Relaxed structures: Li2AgPS4

In Li2AgPS4, a fraction x of the S atoms was replaced by Se. Every composition used one cell of 8 atoms with 4 of these sites, and the atoms and the lattice relaxed.

Li2AgPS4 (I-42m), relaxed in r2SCAN+D4:
{"group": "I-42m", "cell": {"a": 5.574, "c": 10.063}, "sites": [["Ag", "2a", 0, 0, 0], ["Li", "4d", 0, 0.5, 0.25], ["P", "2b", 0, 0, 0.5], ["S", "8i", 0.21, 0.21, 0.6204]]}

Li2AgPSeS3 (Cm), relaxed in PBEsol:
{"group": "Cm", "cell": {"a": 7.888, "b": 7.806, "c": 6.497, "beta": 126.59}, "sites": [["Ag", "2a", 0.491, 0.5, 0.9886], ["Li", "4b", 0.0124, 0.2665, 0.5111], ["P", "2a", 0.4905, 0, 0.9947], ["S", "2a", 0.3874, 0, 0.2198], ["S", "4b", 0.3825, 0.2122, 0.7589], ["Se", "2a", 0.3413, 0.5, 0.2571]]}

Li2AgPSe2S2 (Fmm2), relaxed in PBEsol:
{"group": "Fmm2", "cell": {"a": 7.871, "b": 8.07, "c": 10.521}, "sites": [["Ag", "4a", 0, 0, 0.0118], ["Li", "8b", 0.25, 0.25, 0.2377], ["P", "4a", 0, 0, 0.5052], ["S", "8d", 0.2106, 0, 0.6227], ["Se", "8c", 0, 0.2219, 0.3811]]}

Li2AgPSe2S2 (Fmm2), relaxed in r2SCAN+D4:
{"group": "Fmm2", "cell": {"a": 8.059, "b": 8.176, "c": 10.261}, "sites": [["Ag", "4a", 0, 0, 0.0099], ["Li", "8b", 0.25, 0.25, 0.2386], ["P", "4a", 0, 0, 0.5064], ["S", "8d", 0.2065, 0, 0.624], ["Se", "8c", 0, 0.2182, 0.3792]]}

Li2AgPSe3S (Cm), relaxed in PBEsol:
{"group": "Cm", "cell": {"a": 8.005, "b": 8.104, "c": 6.594, "beta": 126.09}, "sites": [["Ag", "2a", 0.49, 0.5, 0.0125], ["Li", "4b", 0.008, 0.2678, 0.4855], ["P", "2a", 0.493, 0, 0.005], ["S", "2a", 0.3829, 0, 0.2187], ["Se", "2a", 0.339, 0.5, 0.2745], ["Se", "4b", 0.3895, 0.2211, 0.7592]]}
